Relaxed structures: Sn2CdSeTe2

In Sn2CdSeTe2, one Se atom in 4 was replaced by P, Cl or As. All runs used one cell of 24 atoms, in which the atoms and the lattice relaxed.

P substituting for Se in Sn2CdSeTe2 (P3m1), 1 in 4, relaxed in r2SCAN (VASP):
{"group": "P3m1", "cell": {"a": 8.659, "c": 10.601}, "sites": [["Cd", "1b", "1/3", "2/3", 0.5201], ["Cd", "3d", 0.3263, 0.1632, 0.5194], ["P", "1a", 0, 0, 0.6562], ["Se", "3d", 0.0037, 0.5019, 0.6552], ["Sn", "1a", 0, 0, 0.1757], ["Sn", "1c", "2/3", "1/3", 0.8174], ["Sn", "3d", 0.0049, 0.5024, 0.1704], ["Sn", "3d", 0.1561, 0.3122, 0.8054], ["Te", "1b", "1/3", "2/3", 0.9966], ["Te", "1c", "2/3", "1/3", 0.3588], ["Te", "3d", 0.1672, 0.3344, 0.3491], ["Te", "3d", 0.3339, 0.1669, 0.9922]]}

P substituting for Se in Sn2CdSeTe2 (P3m1), 1 in 4, relaxed in PBEsol (VASP):
{"group": "P3m1", "cell": {"a": 8.576, "c": 10.403}, "sites": [["Cd", "1b", "1/3", "2/3", 0.5177], ["Cd", "3d", 0.3228, 0.1614, 0.5218], ["P", "1a", 0, 0, 0.6546], ["Se", "3d", 0.0025, 0.5013, 0.6545], ["Sn", "1a", 0, 0, 0.1723], ["Sn", "1c", "2/3", "1/3", 0.8129], ["Sn", "3d", 0.0034, 0.5017, 0.1717], ["Sn", "3d", 0.1578, 0.3157, 0.8069], ["Te", "1b", "1/3", "2/3", 0.9914], ["Te", "1c", "2/3", "1/3", 0.3586], ["Te", "3d", 0.167, 0.334, 0.3503], ["Te", "3d", 0.3344, 0.1672, 0.9922]]}

Cl substituting for Se in Sn2CdSeTe2 (P3m1), 1 in 4, relaxed in r2SCAN (VASP):
{"group": "P3m1", "cell": {"a": 8.719, "c": 10.726}, "sites": [["Cd", "1b", "1/3", "2/3", 0.5194], ["Cd", "3d", 0.344, 0.172, 0.5148], ["Cl", "1a", 0, 0, 0.6405], ["Se", "3d", 0.5011, 0.0022, 0.6509], ["Sn", "1a", 0, 0, 0.1771], ["Sn", "1c", "2/3", "1/3", 0.8183], ["Sn", "3d", 0.1709, 0.3417, 0.8217], ["Sn", "3d", 0.5013, 0.0025, 0.1775], ["Te", "1b", "1/3", "2/3", 0.9833], ["Te", "1c", "2/3", "1/3", 0.3399], ["Te", "3d", 0.1658, 0.3316, 0.3513], ["Te", "3d", 0.3334, 0.1667, 0.991]]}

Cl substituting for Se in Sn2CdSeTe2 (P3m1), 1 in 4, relaxed in PBEsol (VASP):
{"group": "P3m1", "cell": {"a": 8.64, "c": 10.495}, "sites": [["Cd", "1b", "1/3", "2/3", 0.5158], ["Cd", "3d", 0.3432, 0.1716, 0.5115], ["Cl", "1a", 0, 0, 0.651], ["Se", "3d", 0.501, 0.002, 0.6536], ["Sn", "1a", 0, 0, 0.1749], ["Sn", "1c", "2/3", "1/3", 0.8156], ["Sn", "3d", 0.1711, 0.3422, 0.8174], ["Sn", "3d", 0.5012, 0.0024, 0.1747], ["Te", "1b", "1/3", "2/3", 0.9873], ["Te", "1c", "2/3", "1/3", 0.3431], ["Te", "3d", 0.1657, 0.3314, 0.3546], ["Te", "3d", 0.3329, 0.1664, 0.9923]]}

As substituting for Se in Sn2CdSeTe2 (P3m1), 1 in 4, relaxed in r2SCAN (VASP):
{"group": "P3m1", "cell": {"a": 8.684, "c": 10.616}, "sites": [["As", "1a", 0, 0, 0.6506], ["Cd", "1b", "1/3", "2/3", 0.5206], ["Cd", "3d", 0.3323, 0.1662, 0.518], ["Se", "3d", 0.006, 0.503, 0.6561], ["Sn", "1a", 0, 0, 0.1767], ["Sn", "1c", "2/3", "1/3", 0.8196], ["Sn", "3d", 0.0055, 0.5027, 0.1703], ["Sn", "3d", 0.1591, 0.3182, 0.8083], ["Te", "1b", "1/3", "2/3", 0.9962], ["Te", "1c", "2/3", "1/3", 0.3597], ["Te", "3d", 0.1678, 0.3355, 0.3474], ["Te", "3d", 0.334, 0.167, 0.992]]}

As substituting for Se in Sn2CdSeTe2 (P3m1), 1 in 4, relaxed in PBEsol (VASP):
{"group": "P3m1", "cell": {"a": 8.603, "c": 10.417}, "sites": [["As", "1a", 0, 0, 0.6492], ["Cd", "1b", "1/3", "2/3", 0.5179], ["Cd", "3d", 0.3308, 0.1654, 0.5181], ["Se", "3d", 0.004, 0.502, 0.6565], ["Sn", "1a", 0, 0, 0.1735], ["Sn", "1c", "2/3", "1/3", 0.8139], ["Sn", "3d", 0.0046, 0.5023, 0.1711], ["Sn", "3d", 0.1602, 0.3204, 0.8093], ["Te", "1b", "1/3", "2/3", 0.9922], ["Te", "1c", "2/3", "1/3", 0.3587], ["Te", "3d", 0.1676, 0.3352, 0.35], ["Te", "3d", 0.3344, 0.1672, 0.9932]]}
